Crystal record: Sc3Al3PNO6 (Cm)

This crystal was derived from Sc3Al3N2O6 (C2/m; itself made from Al3NO3 by substitution) by replacing 50% of the N by P in an ordered pattern.

The geometry is from r2SCAN (our DFT code, 500 eV cutoff) under symmetry constraints. Single-point runs followed with G0W0@HSE06 (VASP). Values from PBEsol (our DFT code) follow a separate relaxation.

Computing times, on virtual CPUs of a shared AMD EPYC server
Method | k-points | One run
r2SCAN (our DFT code) | 5×5×5 | 82 s on 1 CPU
PBEsol (our DFT code) | 5×5×5 | 43 s on 1 CPU
r2SCAN+D3(BJ)-ATM (our DFT code) | 5×5×5 | 47 s on 1 CPU
HSE06 (VASP) | 3×3×3 | not given
DSH (our DFT code) | 3×3×3 | 84 s on 1 CPU
G0W0@HSE06 (VASP) | 3×3×3 | not given
evGW0@r2SCAN (VASP) | 3×3×3 | not given
One run is the wall time to compute the 14-atom cell from scratch, at fixed geometry with those k-points, plus any analysis of its bands, orbitals and charges, which differs between methods. One run of DSH (our DFT code) leaves out the run for its permittivity.

A machine-learned potential finds that this structure, once disturbed, distorts and gains at least 6 meV per atom. The G0W0@HSE06 gap is rough, as its basis and k-mesh aren't fully converged. The formation energy's elemental references include orthorhombic P.

Property | Method and value
Band gap (eV) | r2SCAN gives 2.30, G0W0@HSE06 gives 3.74, PBEsol gives 1.74
Formation energy (eV/atom) | r2SCAN gives −2.716, PBEsol gives −2.541
Volume per atom (Å³) | r2SCAN gives 11.92, PBEsol gives 11.80
Harmonic-mean electron mass (m_e) | r2SCAN gives 0.865, PBEsol gives 0.661

The self-consistent evGW0@r2SCAN in the program VASP gives a band gap of 3.74 eV.

At 0 K, r2SCAN finds it unstable, with imaginary vibration at the zone centre (down to 151i cm⁻¹).

data_Sc3Al3PNO6
_symmetry_space_group_name_H-M 'Cm'
_symmetry_Int_Tables_number 8
_cell_length_a 10.268
_cell_length_b 6.47
_cell_length_c 6.193
_cell_angle_alpha 90
_cell_angle_beta 125.79
_cell_angle_gamma 90
loop_
_atom_site_label
_atom_site_fract_x
_atom_site_fract_y
_atom_site_fract_z
P1 0.7849 0 0.2679
N1 0.234 0 0.7697
O1 0.0225 0.2996 0.7366
O2 0.7625 0 0.7724
O3 0.4799 0.194 0.2466
O4 0.1755 0 0.1302
Al1 0.5451 0 0.5265
Al2 0.2447 0.2201 0.9979
Sc1 0.0761 0 0.3643
Sc2 0.9441 0 0.7418
Sc3 0.4836 0 0.9648